Relaxed structures: Bi3SbS2Te4

In Bi3SbS2Te4, every Sb atom was replaced by As or In. Each began in the structure of Bi3SbS2Te4, and the atoms and the lattice relaxed within its symmetry.

Bi3SbS2Te4 (R3m), relaxed in r2SCAN+D3(BJ) (VASP):
{"group": "R3m", "cell": {"a": 4.23, "c": 60.254}, "sites": [["Bi", "3a", 0, 0, 0.1929], ["Bi", "3a", 0, 0, 0.3033], ["Bi", "3a", 0, 0, 0.8016], ["S", "3a", 0, 0, 0.3919], ["S", "3a", 0, 0, 0.4978], ["Sb", "3a", 0, 0, 0.7051], ["Te", "3a", 0, 0, 0.0057], ["Te", "3a", 0, 0, 0.1055], ["Te", "3a", 0, 0, 0.6068], ["Te", "3a", 0, 0, 0.8893]]}

Bi3AsS2Te4 (R3m), unstable to distortion according to a learned potential, relaxed in rev-vdW-DF2 (VASP):
{"group": "R3m", "cell": {"a": 4.193, "c": 58.576}, "sites": [["As", "3a", 0, 0, 0.2939], ["Bi", "3a", 0, 0, 0.2011], ["Bi", "3a", 0, 0, 0.695], ["Bi", "3a", 0, 0, 0.807], ["S", "3a", 0, 0, 0.5031], ["S", "3a", 0, 0, 0.6083], ["Te", "3a", 0, 0, 0.1087], ["Te", "3a", 0, 0, 0.3933], ["Te", "3a", 0, 0, 0.8989], ["Te", "3a", 0, 0, 0.9905]]}

Bi3InS2Te4 (R3m), relaxed in rev-vdW-DF2 (VASP):
{"group": "R3m", "cell": {"a": 4.232, "c": 59.036}, "sites": [["Bi", "3a", 0, 0, 0.1933], ["Bi", "3a", 0, 0, 0.3035], ["Bi", "3a", 0, 0, 0.8005], ["In", "3a", 0, 0, 0.7063], ["S", "3a", 0, 0, 0.3919], ["S", "3a", 0, 0, 0.4976], ["Te", "3a", 0, 0, 0.0066], ["Te", "3a", 0, 0, 0.1034], ["Te", "3a", 0, 0, 0.606], ["Te", "3a", 0, 0, 0.891]]}

Bi3AsS2Te4 (R3m), held on the lattice of Bi3SbS2Te4, relaxed in r2SCAN+D3(BJ) (VASP):
{"group": "R3m", "cell": {"a": 4.23, "c": 60.256}, "sites": [["As", "3a", 0, 0, 0.7049], ["Bi", "3a", 0, 0, 0.192], ["Bi", "3a", 0, 0, 0.3062], ["Bi", "3a", 0, 0, 0.8], ["S", "3a", 0, 0, 0.3892], ["S", "3a", 0, 0, 0.4967], ["Te", "3a", 0, 0, 0.0092], ["Te", "3a", 0, 0, 0.1038], ["Te", "3a", 0, 0, 0.6094], ["Te", "3a", 0, 0, 0.8886]]}

Bi3AsS2Te4 (R3m), held on the lattice of Bi3SbS2Te4, relaxed in rev-vdW-DF2 (VASP):
{"group": "R3m", "cell": {"a": 4.257, "c": 59.348}, "sites": [["As", "3a", 0, 0, 0.7057], ["Bi", "3a", 0, 0, 0.1924], ["Bi", "3a", 0, 0, 0.3056], ["Bi", "3a", 0, 0, 0.7994], ["S", "3a", 0, 0, 0.3907], ["S", "3a", 0, 0, 0.4967], ["Te", "3a", 0, 0, 0.0094], ["Te", "3a", 0, 0, 0.1023], ["Te", "3a", 0, 0, 0.608], ["Te", "3a", 0, 0, 0.8899]]}
